Relaxed structures: Nb5Cu

In Nb5Cu, every Cu atom was replaced by Mn, Zn or Ag. Each began in the structure of Nb5Cu, and the atoms and the lattice relaxed within its symmetry.

Nb5Cu (Cmmm), relaxed in optPBE-vdW (VASP):
{"group": "Cmmm", "cell": {"a": 4.553, "b": 13.459, "c": 3.386}, "sites": [["Cu", "2c", 0, 0.5, 0.5], ["Nb", "2a", 0, 0, 0], ["Nb", "4i", 0, 0.3339, 0], ["Nb", "4j", 0, 0.162, 0.5]]}

Nb5Cu (Cmmm), relaxed in LDA (SIESTA):
{"group": "Cmmm", "cell": {"a": 4.446, "b": 13.205, "c": 3.321}, "sites": [["Cu", "2c", 0, 0.5, 0.5], ["Nb", "2a", 0, 0, 0], ["Nb", "4i", 0, 0.3351, 0], ["Nb", "4j", 0, 0.1614, 0.5]]}

Nb5Zn (Cmmm), relaxed in r2SCAN+rVV10 (our DFT code):
{"group": "Cmmm", "cell": {"a": 4.485, "b": 13.457, "c": 3.421}, "sites": [["Nb", "2a", 0, 0, 0], ["Nb", "4i", 0, 0.3324, 0], ["Nb", "4j", 0, 0.1608, 0.5], ["Zn", "2c", 0, 0.5, 0.5]]}

Nb5Ag (Cmmm), relaxed in optPBE-vdW (VASP):
{"group": "Cmmm", "cell": {"a": 4.706, "b": 13.63, "c": 3.388}, "sites": [["Ag", "2c", 0, 0.5, 0.5], ["Nb", "2a", 0, 0, 0], ["Nb", "4i", 0, 0.3263, 0], ["Nb", "4j", 0, 0.1629, 0.5]]}

Nb5Ag (Cmmm), relaxed in r2SCAN+rVV10 (our DFT code):
{"group": "Cmmm", "cell": {"a": 4.667, "b": 13.5, "c": 3.367}, "sites": [["Ag", "2c", 0, 0.5, 0.5], ["Nb", "2a", 0, 0, 0], ["Nb", "4i", 0, 0.3268, 0], ["Nb", "4j", 0, 0.1626, 0.5]]}

Nb5Ag (Cmmm), relaxed in HSE06 (our DFT code):
{"group": "Cmmm", "cell": {"a": 4.775, "b": 13.422, "c": 3.325}, "sites": [["Ag", "2c", 0, 0.5, 0.5], ["Nb", "2a", 0, 0, 0], ["Nb", "4i", 0, 0.3237, 0], ["Nb", "4j", 0, 0.1638, 0.5]]}

Nb5Ag (Cmmm), relaxed in LDA (SIESTA):
{"group": "Cmmm", "cell": {"a": 4.6, "b": 13.367, "c": 3.326}, "sites": [["Ag", "2c", 0, 0.5, 0.5], ["Nb", "2a", 0, 0, 0], ["Nb", "4i", 0, 0.327, 0], ["Nb", "4j", 0, 0.1624, 0.5]]}

Nb5Ag (Cmmm), held on the lattice of Nb5Cu, relaxed in r2SCAN (our DFT code):
{"group": "Cmmm", "cell": {"a": 4.526, "b": 13.359, "c": 3.378}, "sites": [["Ag", "2c", 0, 0.5, 0.5], ["Nb", "2a", 0, 0, 0], ["Nb", "4i", 0, 0.328, 0], ["Nb", "4j", 0, 0.1618, 0.5]]}

Nb5Ag (Cmmm), held on the lattice of Nb5Cu, relaxed in PBEsol (our DFT code):
{"group": "Cmmm", "cell": {"a": 4.484, "b": 13.265, "c": 3.346}, "sites": [["Ag", "2c", 0, 0.5, 0.5], ["Nb", "2a", 0, 0, 0], ["Nb", "4i", 0, 0.328, 0], ["Nb", "4j", 0, 0.1618, 0.5]]}

Nb5Ag (Cmmm), held on the lattice of Nb5Cu, relaxed in r2SCAN+rVV10 (our DFT code):
{"group": "Cmmm", "cell": {"a": 4.511, "b": 13.316, "c": 3.369}, "sites": [["Ag", "2c", 0, 0.5, 0.5], ["Nb", "2a", 0, 0, 0], ["Nb", "4i", 0, 0.3281, 0], ["Nb", "4j", 0, 0.1617, 0.5]]}

Nb5Ag (Cmmm), held on the lattice of Nb5Cu, relaxed in HSE06 (our DFT code):
{"group": "Cmmm", "cell": {"a": 4.545, "b": 13.309, "c": 3.355}, "sites": [["Ag", "2c", 0, 0.5, 0.5], ["Nb", "2a", 0, 0, 0], ["Nb", "4i", 0, 0.3267, 0], ["Nb", "4j", 0, 0.162, 0.5]]}
